Computed properties of Co2ZrSi6 (I4/mmm)

This crystal was built from Co2NiSi6 (I4/mmm; itself made from CoSi2 by substitution) by replacing Ni by Zr.

We optimised the atoms and lattice with plane-wave PBE in VASP, keeping the symmetry. For comparison we relaxed it with the machine-learned potential SevenNet-0.

Computing times, on virtual CPUs of a shared server
Method | k-points | One run
PBE (VASP) | 8×8×8 | 2.6 min on 1 CPU
SevenNet-0 | n/a | under 1 s on 1 CPU
One run is the wall time to compute the 9-atom cell from scratch, at fixed geometry with those k-points, plus any analysis of its bands, orbitals and charges, which differs between methods.

The cell's proportions changed by 27% as it relaxed. The density of states is a broadened average over interpolated bands, and can be 20% or more from the value at the Fermi level itself. The properties listed below are for a state with no moment on Co.

data_Co2ZrSi6
_symmetry_space_group_name_H-M 'I4/mmm'
_symmetry_Int_Tables_number 139
_cell_length_a 3.671
_cell_length_b 3.671
_cell_length_c 19.864
_cell_angle_alpha 90
_cell_angle_beta 90
_cell_angle_gamma 90
loop_
_atom_site_label
_atom_site_fract_x
_atom_site_fract_y
_atom_site_fract_z
Si1 0 0.5 0.25
Si2 0 0.5 0.1071
Co1 0 0 0.3197
Zr1 0 0 0

Property | Method and value
Formation energy (eV/atom) | PBE gives −0.422, SevenNet-0 gives −0.419
Volume per atom (Å³) | PBE gives 14.87, SevenNet-0 gives 15.03
Bulk modulus (GPa) | SevenNet-0 gives 163
Density of states at E_F (states/eV per atom) | PBE gives 0.46
Highest phonon at Γ (cm⁻¹) | SevenNet-0 gives 381

It has no band gap in PBE, and the states at the Fermi level are mainly Co d, Zr d and Si p.

At 0 K, local-orbital PBE in the program SIESTA finds no imaginary vibration at the zone centre.